YScAu2Ge2 (P3m1)

The starting structure is a calculated one from the Open Quantum Materials Database.

We optimised the atoms and lattice with plane-wave r2SCAN in our DFT code, keeping the symmetry. We then ran the hybrid HSE06 (our DFT code) on the result. For comparison we relaxed it with PBEsol (our DFT code) and the machine-learned potential PET-MAD-S 1.6.

Computing times, on virtual CPUs of a shared AMD EPYC server
Method | k-points | One run
r2SCAN (our DFT code) | 9×9×5 | 51 s on 1 CPU
r2SCAN (VASP) | 9×9×5 | not given
PBEsol (our DFT code) | 9×9×5 | 40 s on 1 CPU
rMS-RPBEl (VASP) | 9×9×5 | not given
r2SCAN+D3(BJ)+SOC (our DFT code) | 9×9×5 | 90 s on 2 CPUs
HSE06 (our DFT code) | 9×9×5 | 77 s on 6 CPUs
PET-MAD-S 1.6 | n/a | under 1 s on 1 CPU
One run is the wall time to compute the 6-atom cell from scratch, at fixed geometry with those k-points, plus any analysis of its bands, orbitals and charges, which differs between methods.

HSE06 tends to make a metal's bands too wide and its moments too large, so a GGA is often nearer to measurement. The density of states is a broadened average over interpolated bands, and can be 20% or more from the value at the Fermi level itself.

The crystal is trigonal, P3m1 (No. 156), with a = 4.374 Å, c = 7.157 Å. Its sites are Sc 1a (0, 0, 0.499); Ge 1b (1/3, 2/3, 0.696), 1c (2/3, 1/3, 0.215); Y 1a (0, 0, 0.001); Au 1b (1/3, 2/3, 0.311), 1c (2/3, 1/3, 0.775).

At 0 K, PBEsol finds no imaginary vibration at the zone centre.

Property | r2SCAN | HSE06 | PBEsol | PET-MAD-S 1.6
Formation energy (eV/atom) | −0.863 | n/a | −0.851 | −0.845
Volume per atom (Å³) | 19.76 | n/a | 19.23 | 19.78
Bulk modulus (GPa) | n/a | n/a | 109 | 99
Density of states at E_F (states/eV per atom) | 0.34 | 0.24 | 0.29 | n/a
Shear modulus (GPa) | n/a | n/a | 53 | 44
Debye temperature from elasticity (K) | n/a | n/a | 290 | 266
Highest phonon at Γ (cm⁻¹) | n/a | n/a | 234 | 226

It has no band gap in r2SCAN, and the states at the Fermi level are mainly Sc d and Y d. It has none in HSE06 either.